Relaxed structures: La2PtAl3

In La2PtAl3, one Al atom in 12 was replaced by Zn or Sn. All runs used one cell of 24 atoms, in which the atoms and the lattice relaxed.

Zn substituting for Al in La2PtAl3 (R-3m), 1 in 12, relaxed in r2SCAN:
{"group": "C2/m", "cell": {"a": 11.28, "b": 11.284, "c": 7.947, "beta": 90.58}, "sites": [["Al", "2a", 0, 0, 0], ["Al", "4f", 0.25, 0.25, 0.5], ["Al", "8j", 0.1245, 0.1259, 0.7501], ["Al", "8j", 0.1256, 0.3767, 0.7523], ["La", "4i", 0.1243, 0, 0.3755], ["La", "4i", 0.1257, 0.5, 0.3728], ["La", "8j", 0.125, 0.2507, 0.1254], ["Pt", "4h", 0, 0.251, 0.5], ["Pt", "4i", 0.2451, 0, 0.0019], ["Zn", "2b", 0, 0.5, 0]]}

Zn substituting for Al in La2PtAl3 (R-3m), 1 in 12, relaxed in PBEsol:
{"group": "C2/m", "cell": {"a": 11.152, "b": 11.199, "c": 7.872, "beta": 90.83}, "sites": [["Al", "2a", 0, 0, 0], ["Al", "4f", 0.25, 0.25, 0.5], ["Al", "8j", 0.1245, 0.1259, 0.7501], ["Al", "8j", 0.1254, 0.3766, 0.7524], ["La", "4i", 0.1241, 0, 0.3753], ["La", "4i", 0.1256, 0.5, 0.3723], ["La", "8j", 0.1252, 0.2507, 0.1256], ["Pt", "4h", 0, 0.2513, 0.5], ["Pt", "4i", 0.2461, 0, 0.0018], ["Zn", "2b", 0, 0.5, 0]]}

Zn substituting for Al in La2PtAl3 (R-3m), 1 in 12, relaxed in r2SCAN+SOC:
{"group": "C2/m", "cell": {"a": 11.278, "b": 11.276, "c": 7.943, "beta": 90.54}, "sites": [["Al", "2a", 0, 0, 0], ["Al", "4f", 0.25, 0.25, 0.5], ["Al", "8j", 0.1245, 0.1259, 0.7501], ["Al", "8j", 0.1256, 0.3767, 0.7522], ["La", "4i", 0.1241, 0, 0.3753], ["La", "4i", 0.1256, 0.5, 0.3726], ["La", "8j", 0.1251, 0.2506, 0.1256], ["Pt", "4h", 0, 0.251, 0.5], ["Pt", "4i", 0.2452, 0, 0.0019], ["Zn", "2b", 0, 0.5, 0]]}

Zn substituting for Al in La2PtAl3 (R-3m), 1 in 12, relaxed in HSE06:
{"group": "C2/m", "cell": {"a": 11.266, "b": 11.312, "c": 7.956, "beta": 90.76}, "sites": [["Al", "2a", 0, 0, 0], ["Al", "4f", 0.25, 0.25, 0.5], ["Al", "8j", 0.1247, 0.1257, 0.7501], ["Al", "8j", 0.1257, 0.3763, 0.7519], ["La", "4i", 0.1237, 0, 0.3755], ["La", "4i", 0.1257, 0.5, 0.3735], ["La", "8j", 0.1253, 0.2498, 0.1254], ["Pt", "4h", 0, 0.2507, 0.5], ["Pt", "4i", 0.2453, 0, 0.0019], ["Zn", "2b", 0, 0.5, 0]]}

Sn substituting for Al in La2PtAl3 (R-3m), 1 in 12, relaxed in r2SCAN:
{"group": "C2/m", "cell": {"a": 11.323, "b": 11.368, "c": 8.025, "beta": 91.78}, "sites": [["Al", "2a", 0, 0, 0], ["Al", "4f", 0.25, 0.25, 0.5], ["Al", "8j", 0.1249, 0.1249, 0.7515], ["Al", "8j", 0.129, 0.3724, 0.7415], ["La", "4i", 0.1245, 0, 0.378], ["La", "4i", 0.1286, 0.5, 0.3765], ["La", "8j", 0.1234, 0.2499, 0.1253], ["Pt", "4h", 0, 0.2503, 0.5], ["Pt", "4i", 0.2382, 0, 0.0076], ["Sn", "2b", 0, 0.5, 0]]}

Sn substituting for Al in La2PtAl3 (R-3m), 1 in 12, relaxed in PBEsol:
{"group": "C2/m", "cell": {"a": 11.199, "b": 11.278, "c": 7.948, "beta": 92.01}, "sites": [["Al", "2a", 0, 0, 0], ["Al", "4f", 0.25, 0.25, 0.5], ["Al", "8j", 0.1251, 0.125, 0.7514], ["Al", "8j", 0.1291, 0.373, 0.7425], ["La", "4i", 0.1242, 0, 0.3778], ["La", "4i", 0.1284, 0.5, 0.3763], ["La", "8j", 0.1232, 0.25, 0.1256], ["Pt", "4h", 0, 0.2502, 0.5], ["Pt", "4i", 0.239, 0, 0.0075], ["Sn", "2b", 0, 0.5, 0]]}

Sn substituting for Al in La2PtAl3 (R-3m), 1 in 12, relaxed in r2SCAN+SOC:
{"group": "C2/m", "cell": {"a": 11.327, "b": 11.355, "c": 8.019, "beta": 91.73}, "sites": [["Al", "2a", 0, 0, 0], ["Al", "4f", 0.25, 0.25, 0.5], ["Al", "8j", 0.1249, 0.1249, 0.7515], ["Al", "8j", 0.129, 0.3725, 0.7415], ["La", "4i", 0.1243, 0, 0.3776], ["La", "4i", 0.1283, 0.5, 0.3761], ["La", "8j", 0.1237, 0.2499, 0.1257], ["Pt", "4h", 0, 0.2505, 0.5], ["Pt", "4i", 0.2382, 0, 0.0073], ["Sn", "2b", 0, 0.5, 0]]}

Sn substituting for Al in La2PtAl3 (R-3m), 1 in 12, relaxed in HSE06:
{"group": "C2/m", "cell": {"a": 11.32, "b": 11.379, "c": 8.024, "beta": 92.01}, "sites": [["Al", "2a", 0, 0, 0], ["Al", "4f", 0.25, 0.25, 0.5], ["Al", "8j", 0.125, 0.125, 0.7518], ["Al", "8j", 0.129, 0.3725, 0.7416], ["La", "4i", 0.1242, 0, 0.3777], ["La", "4i", 0.129, 0.5, 0.3764], ["La", "8j", 0.1231, 0.2499, 0.1256], ["Pt", "4h", 0, 0.2498, 0.5], ["Pt", "4i", 0.239, 0, 0.0078], ["Sn", "2b", 0, 0.5, 0]]}
